Relaxed structures: CaCoCuGe2

One point defect at a time was put into CaCoCuGe2: Ge-on-Co antisite; Ge-on-Cu antisite. The perfect cell has 25 atoms. Its lattice was held, and the atoms relaxed.

CaCoCuGe2 (I-4m2), spin-polarized, relaxed in PBEsol:
{"group": "I-4m2", "cell": {"a": 4.023, "c": 10.088}, "sites": [["Ca", "2a", 0, 0, 0], ["Co", "2d", 0, 0.5, 0.75], ["Cu", "2c", 0, 0.5, 0.25], ["Ge", "4e", 0, 0, 0.3723]]}

A neutral Ge-on-Co antisite in CaCoCuGe2 (I-4m2), 25-atom cell, spin-polarized, relaxed in PBEsol:
{"group": "I-4", "cell": {"a": 8.996, "c": 10.088}, "sites": [["Ca", "2a", 0, 0, 0], ["Ca", "8g", 0.097, 0.2998, 0.5001], ["Co", "8g", 0.097, 0.7991, 0.7449], ["Cu", "2d", 0, 0.5, 0.75], ["Cu", "8g", 0.1018, 0.8011, 0.2504], ["Ge", "2c", 0, 0.5, 0.25], ["Ge", "4e", 0, 0, 0.373], ["Ge", "8g", 0.0986, 0.3006, 0.8716], ["Ge", "8g", 0.1085, 0.2815, 0.1205]]}

A neutral Ge-on-Cu antisite in CaCoCuGe2 (I-4m2), 25-atom cell, spin-polarized, relaxed in PBEsol:
{"group": "I-4", "cell": {"a": 8.996, "c": 10.088}, "sites": [["Ca", "2a", 0, 0, 0], ["Ca", "8g", 0.0987, 0.2996, 0.4994], ["Co", "2c", 0, 0.5, 0.25], ["Co", "8g", 0.1009, 0.8016, 0.7495], ["Cu", "8g", 0.0992, 0.7995, 0.2539], ["Ge", "2d", 0, 0.5, 0.75], ["Ge", "4e", 0, 0, 0.3737], ["Ge", "8g", 0.0982, 0.2995, 0.1285], ["Ge", "8g", 0.1044, 0.2906, 0.8772]]}
